Relaxed structures: CsK3Cl4

Biaxial strain was applied to CsK3Cl4 in the (010) plane. Positive strain is tensile. The atoms and the rest of the lattice relaxed, so that the only stress is the imposed one.

CsK3Cl4 (Cmmm), relaxed in PBEsol:
{"group": "Cmmm", "cell": {"a": 9.114, "b": 12.857, "c": 4.53}, "sites": [["Cl", "4h", 0.2314, 0.5, 0.5], ["Cl", "4i", 0, 0.2588, 0], ["Cs", "2a", 0, 0, 0], ["K", "2b", 0, 0.5, 0], ["K", "4f", 0.25, 0.25, 0.5]]}

CsK3Cl4 (Cmmm), relaxed in r2SCAN+D4:
{"group": "Cmmm", "cell": {"a": 9.186, "b": 12.936, "c": 4.549}, "sites": [["Cl", "4h", 0.2296, 0.5, 0.5], ["Cl", "4i", 0, 0.2596, 0], ["Cs", "2a", 0, 0, 0], ["K", "2b", 0, 0.5, 0], ["K", "4f", 0.25, 0.25, 0.5]]}

CsK3Cl4 (Cmmm), +1.5% biaxial strain in the (010) plane, relaxed in HSE06:
{"group": "Cmmm", "cell": {"a": 9.408, "b": 13.012, "c": 4.679}, "sites": [["Cl", "4h", 0.2326, 0.5, 0.5], ["Cl", "4i", 0, 0.259, 0], ["Cs", "2a", 0, 0, 0], ["K", "2b", 0, 0.5, 0], ["K", "4f", 0.25, 0.25, 0.5]]}

CsK3Cl4 (Cmmm), +1.5% biaxial strain in the (010) plane, relaxed in PBEsol:
{"group": "Cmmm", "cell": {"a": 9.251, "b": 12.8, "c": 4.598}, "sites": [["Cl", "4h", 0.2325, 0.5, 0.5], ["Cl", "4i", 0, 0.259, 0], ["Cs", "2a", 0, 0, 0], ["K", "2b", 0, 0.5, 0], ["K", "4f", 0.25, 0.25, 0.5]]}

CsK3Cl4 (Cmmm), +1.5% biaxial strain in the (010) plane, relaxed in r2SCAN:
{"group": "Cmmm", "cell": {"a": 9.357, "b": 12.935, "c": 4.637}, "sites": [["Cl", "4h", 0.2307, 0.5, 0.5], ["Cl", "4i", 0, 0.2597, 0], ["Cs", "2a", 0, 0, 0], ["K", "2b", 0, 0.5, 0], ["K", "4f", 0.25, 0.25, 0.5]]}

CsK3Cl4 (Cmmm), +1.5% biaxial strain in the (010) plane, relaxed in r2SCAN+D4:
{"group": "Cmmm", "cell": {"a": 9.323, "b": 12.888, "c": 4.617}, "sites": [["Cl", "4h", 0.2305, 0.5, 0.5], ["Cl", "4i", 0, 0.2598, 0], ["Cs", "2a", 0, 0, 0], ["K", "2b", 0, 0.5, 0], ["K", "4f", 0.25, 0.25, 0.5]]}

CsK3Cl4 (Cmmm), +3% biaxial strain in the (010) plane, relaxed in HSE06:
{"group": "Cmmm", "cell": {"a": 9.547, "b": 12.948, "c": 4.748}, "sites": [["Cl", "4h", 0.2338, 0.5, 0.5], ["Cl", "4i", 0, 0.2593, 0], ["Cs", "2a", 0, 0, 0], ["K", "2b", 0, 0.5, 0], ["K", "4f", 0.25, 0.25, 0.5]]}

CsK3Cl4 (Cmmm), +3% biaxial strain in the (010) plane, relaxed in PBEsol:
{"group": "Cmmm", "cell": {"a": 9.387, "b": 12.744, "c": 4.666}, "sites": [["Cl", "4h", 0.2337, 0.5, 0.5], ["Cl", "4i", 0, 0.2593, 0], ["Cs", "2a", 0, 0, 0], ["K", "2b", 0, 0.5, 0], ["K", "4f", 0.25, 0.25, 0.5]]}

CsK3Cl4 (Cmmm), +3% biaxial strain in the (010) plane, relaxed in r2SCAN:
{"group": "Cmmm", "cell": {"a": 9.495, "b": 12.886, "c": 4.706}, "sites": [["Cl", "4h", 0.2318, 0.5, 0.5], ["Cl", "4i", 0, 0.2599, 0], ["Cs", "2a", 0, 0, 0], ["K", "2b", 0, 0.5, 0], ["K", "4f", 0.25, 0.25, 0.5]]}

CsK3Cl4 (Cmmm), +3% biaxial strain in the (010) plane, relaxed in r2SCAN+D4:
{"group": "Cmmm", "cell": {"a": 9.461, "b": 12.842, "c": 4.686}, "sites": [["Cl", "4h", 0.2315, 0.5, 0.5], ["Cl", "4i", 0, 0.26, 0], ["Cs", "2a", 0, 0, 0], ["K", "2b", 0, 0.5, 0], ["K", "4f", 0.25, 0.25, 0.5]]}

CsK3Cl4 (Cmmm), +4.5% biaxial strain in the (010) plane, relaxed in HSE06:
{"group": "Cmmm", "cell": {"a": 9.686, "b": 12.888, "c": 4.817}, "sites": [["Cl", "4h", 0.2351, 0.5, 0.5], ["Cl", "4i", 0, 0.2597, 0], ["Cs", "2a", 0, 0, 0], ["K", "2b", 0, 0.5, 0], ["K", "4f", 0.25, 0.25, 0.5]]}

CsK3Cl4 (Cmmm), +4.5% biaxial strain in the (010) plane, relaxed in PBEsol:
{"group": "Cmmm", "cell": {"a": 9.524, "b": 12.692, "c": 4.734}, "sites": [["Cl", "4h", 0.2351, 0.5, 0.5], ["Cl", "4i", 0, 0.2596, 0], ["Cs", "2a", 0, 0, 0], ["K", "2b", 0, 0.5, 0], ["K", "4f", 0.25, 0.25, 0.5]]}

CsK3Cl4 (Cmmm), +4.5% biaxial strain in the (010) plane, relaxed in r2SCAN:
{"group": "Cmmm", "cell": {"a": 9.634, "b": 12.838, "c": 4.774}, "sites": [["Cl", "4h", 0.2329, 0.5, 0.5], ["Cl", "4i", 0, 0.2602, 0], ["Cs", "2a", 0, 0, 0], ["K", "2b", 0, 0.5, 0], ["K", "4f", 0.25, 0.25, 0.5]]}

CsK3Cl4 (Cmmm), +4.5% biaxial strain in the (010) plane, relaxed in r2SCAN+D4:
{"group": "Cmmm", "cell": {"a": 9.599, "b": 12.798, "c": 4.754}, "sites": [["Cl", "4h", 0.2326, 0.5, 0.5], ["Cl", "4i", 0, 0.2602, 0], ["Cs", "2a", 0, 0, 0], ["K", "2b", 0, 0.5, 0], ["K", "4f", 0.25, 0.25, 0.5]]}

CsK3Cl4 (Cmmm), +4.5% biaxial strain in the (010) plane, other dimensions held, relaxed in HSE06:
{"group": "Cmmm", "cell": {"a": 9.686, "b": 13.079, "c": 4.817}, "sites": [["Cl", "4h", 0.2349, 0.5, 0.5], ["Cl", "4i", 0, 0.2593, 0], ["Cs", "2a", 0, 0, 0], ["K", "2b", 0, 0.5, 0], ["K", "4f", 0.25, 0.25, 0.5]]}

CsK3Cl4 (Cmmm), +4.5% biaxial strain in the (010) plane, other dimensions held, relaxed in PBEsol:
{"group": "Cmmm", "cell": {"a": 9.524, "b": 12.857, "c": 4.734}, "sites": [["Cl", "4h", 0.235, 0.5, 0.5], ["Cl", "4i", 0, 0.2592, 0], ["Cs", "2a", 0, 0, 0], ["K", "2b", 0, 0.5, 0], ["K", "4f", 0.25, 0.25, 0.5]]}

CsK3Cl4 (Cmmm), +4.5% biaxial strain in the (010) plane, other dimensions held, relaxed in r2SCAN:
{"group": "Cmmm", "cell": {"a": 9.634, "b": 12.988, "c": 4.774}, "sites": [["Cl", "4h", 0.2329, 0.5, 0.5], ["Cl", "4i", 0, 0.2599, 0], ["Cs", "2a", 0, 0, 0], ["K", "2b", 0, 0.5, 0], ["K", "4f", 0.25, 0.25, 0.5]]}

CsK3Cl4 (Cmmm), +4.5% biaxial strain in the (010) plane, other dimensions held, relaxed in r2SCAN+D4:
{"group": "Cmmm", "cell": {"a": 9.599, "b": 12.935, "c": 4.754}, "sites": [["Cl", "4h", 0.2325, 0.5, 0.5], ["Cl", "4i", 0, 0.2599, 0], ["Cs", "2a", 0, 0, 0], ["K", "2b", 0, 0.5, 0], ["K", "4f", 0.25, 0.25, 0.5]]}
